Relaxed structures: GeSi3

In GeSi3, every Si atom was replaced by Sn or Pb. Each began in the structure of GeSi3, and the atoms and the lattice relaxed within its symmetry.

GeSi3 (Pmmn), relaxed in r2SCAN (VASP):
{"group": "Pmmn", "origin": 2, "cell": {"a": 3.884, "b": 7.765, "c": 5.488}, "sites": [["Ge", "2a", 0.25, 0.25, 0.6224], ["Si", "2b", 0.25, 0.75, 0.6326], ["Si", "4e", 0.25, 0.5017, 0.8776]]}

GeSi3 (Pmmn), relaxed in PBEsol (GPAW):
{"group": "Pmmn", "origin": 2, "cell": {"a": 3.89, "b": 7.775, "c": 5.493}, "sites": [["Ge", "2a", 0.25, 0.25, 0.6222], ["Si", "2b", 0.25, 0.75, 0.6334], ["Si", "4e", 0.25, 0.5018, 0.8779]]}

GeSn3 (Pmmn), relaxed in r2SCAN (VASP):
{"group": "Pmmn", "origin": 2, "cell": {"a": 4.483, "b": 8.978, "c": 6.358}, "sites": [["Ge", "2a", 0.25, 0.25, 0.6339], ["Sn", "2b", 0.25, 0.75, 0.6005], ["Sn", "4e", 0.25, 0.0045, 0.8666]]}

GeSn3 (Pmmn), relaxed in PBEsol (GPAW):
{"group": "Pmmn", "origin": 2, "cell": {"a": 4.463, "b": 8.933, "c": 6.325}, "sites": [["Ge", "2a", 0.25, 0.25, 0.6331], ["Sn", "2b", 0.25, 0.75, 0.6012], ["Sn", "4e", 0.25, 0.0044, 0.8667]]}

GePb3 (Pmmn), unstable to distortion according to a learned potential, relaxed in PBEsol (GPAW):
{"group": "Pmmn", "origin": 2, "cell": {"a": 4.619, "b": 9.351, "c": 6.654}, "sites": [["Ge", "2a", 0.25, 0.25, 0.6384], ["Pb", "2b", 0.25, 0.75, 0.5925], ["Pb", "4e", 0.25, 0.0058, 0.8615]]}
